Relaxed structures: AuSb

In AuSb, one Sb atom in 16 was replaced by In or Bi. All runs used one cell of 32 atoms, in which the atoms and the lattice relaxed.

AuSb (Pnma), relaxed in PBEsol:
{"group": "Pnma", "cell": {"a": 8.203, "b": 3.816, "c": 5.581}, "sites": [["Au", "4c", 0.0859, 0.75, 0.1628], ["Sb", "4c", 0.1561, 0.75, 0.6581]]}

In substituting for Sb in AuSb (Pnma), 1 in 16, relaxed in PBEsol:
32
Lattice="-0.0011 7.5837 5.5868 -0.0011 -7.5837 5.5868 8.2225 0 5.5852" pbc="T T T"
Sb 1.294 -2.788 3.668
Au 3.414 -0.916 3.697
In 1.258 0.948 3.66
Sb 5.391 0.948 4.721
Au 0.698 -6.636 6.49
Sb 2.815 -4.752 6.476
Au 0.704 -2.832 6.492
Sb 2.83 -0.941 6.456
Au 0.688 0.948 6.473
Sb 2.83 2.837 6.456
Au 0.704 4.728 6.492
Au 4.817 -2.824 7.458
Sb 6.981 -0.921 7.512
Au 4.819 0.948 7.484
Sb 6.981 2.816 7.512
Au 4.817 4.72 7.458
Sb 1.281 0.948 9.234
Au 3.413 -4.772 9.283
Sb 1.293 -2.9 9.254
Au 3.392 -0.964 9.289
Au 3.392 2.86 9.289
Au 7.524 -4.722 10.259
Sb 5.386 -2.84 10.284
Au 7.507 -0.934 10.284
Sb 5.374 0.948 10.3
Au 7.507 2.83 10.284
Sb 5.386 4.736 10.284
Au 7.524 6.618 10.259
Sb 2.814 -0.936 12.063
Sb 6.934 -0.954 13.1
Au 4.821 0.948 13.07
Sb 6.934 2.85 13.1

Bi substituting for Sb in AuSb (Pnma), 1 in 16, relaxed in PBEsol:
32
Lattice="-0.0004 7.6439 5.5928 -0.0004 -7.6439 5.5928 8.216 0 5.5923" pbc="T T T"
Sb 1.275 -2.865 3.679
Au 3.448 -1.014 3.703
Bi 1.3 0.955 3.653
Sb 5.389 0.955 4.699
Au 0.69 -6.688 6.419
Sb 2.823 -4.774 6.48
Au 0.706 -2.861 6.506
Sb 2.816 -0.939 6.463
Au 0.671 0.955 6.547
Sb 2.816 2.85 6.463
Au 0.706 4.772 6.506
Au 4.815 -2.84 7.482
Sb 6.945 -0.945 7.507
Au 4.814 0.955 7.474
Sb 6.945 2.856 7.507
Au 4.815 4.751 7.482
Au 3.448 -4.719 9.296
Sb 1.274 -2.868 9.272
Au 3.408 -0.96 9.297
Sb 1.321 0.955 9.266
Au 3.408 2.871 9.297
Au 7.503 -4.767 10.272
Sb 5.384 -2.859 10.321
Au 7.491 -0.982 10.299
Sb 5.406 0.955 10.302
Au 7.491 2.893 10.299
Sb 5.384 4.77 10.321
Au 7.503 6.678 10.272
Sb 2.822 -0.959 12.073
Sb 6.915 -0.954 13.112
Au 4.797 0.955 13.065
Sb 6.915 2.865 13.112
